Computed properties of GdScO3 (P3m1)

GdScO3 was built from La2O3 (P-3m1) by replacing La by Gd, then making a 1 + 1 superlattice of Gd and Sc (0001) planes.

Method
Structure relaxed by PBE in our DFT code. Also run on that structure: the hybrid B3LYP+D3(BJ)-ATM (our DFT code) and RPBE+U (VASP; U = 6 eV on Gd f).

Computing times, on virtual CPUs of a shared Intel Xeon (Granite Rapids) server
Method | k-points | One run
PBE (our DFT code) | 8×8×4 | 52 s on 1 CPU
RPBE+U (VASP) | 8×8×4 | not given
r2SCAN (VASP) | 8×8×4 | not given
B3LYP+D3(BJ)-ATM (our DFT code) | 4×4×3 | 92 s on 1 CPU
One run is the wall time to compute the 5-atom cell from scratch, at fixed geometry with those k-points, plus any analysis of its bands, orbitals and charges, which differs between methods.

A machine-learned potential finds that this structure, once disturbed, distorts and gains at least 24 meV per atom. PBE: Without U the 4f levels lie too near the Fermi level. B3LYP+D3(BJ)-ATM: An open 4f shell can settle in one of several states, which need not be the lowest. RPBE+U: An open 4f shell can settle in one of several states. Bulk GdScO3 (1 + 1 superlattice) was computed with parallel spins. At its relaxed geometry under PBE, the lower of two antiparallel starts ends within 15 meV per magnetic atom, so the true order is left open. A review of the runs doubts the band gap from B3LYP+D3(BJ)-ATM (our DFT code), as the step to a band edge, which was taken from another method's bands, may not hold here.

Structure
The crystal is trigonal, P3m1 (No. 156), with a = 3.581 Å, c = 5.839 Å. Its sites are O 1b (1/3, 2/3, 0.374), 1c (2/3, 1/3, 0.675), 1a (0, 0, 0.003); Sc 1b (1/3, 2/3, 0.726); Gd 1c (2/3, 1/3, 0.222).

Stability
At 0 K, the machine-learned potential MACE-MPA-0 finds it unstable against strain.

Properties
Property | PBE | B3LYP+D3(BJ)-ATM | RPBE+U
Band gap (eV) | 3.13 | 5.74 | 3.58
Formation energy (eV/atom) | −3.375 | n/a | n/a
Spin moment per atom (μB) | 1.40 | 1.40 | 1.40
Volume per atom (Å³) | 12.97 | n/a | n/a

In PBE the valence edge is mainly O p; the conduction edge is mainly Gd f. The force field rigid-ion Morse disagrees on the volume per atom, giving 14.08 Å³.

Experiment
A sample of this composition has been made, with a cell that fits Pnma (Uecker et al., 2013).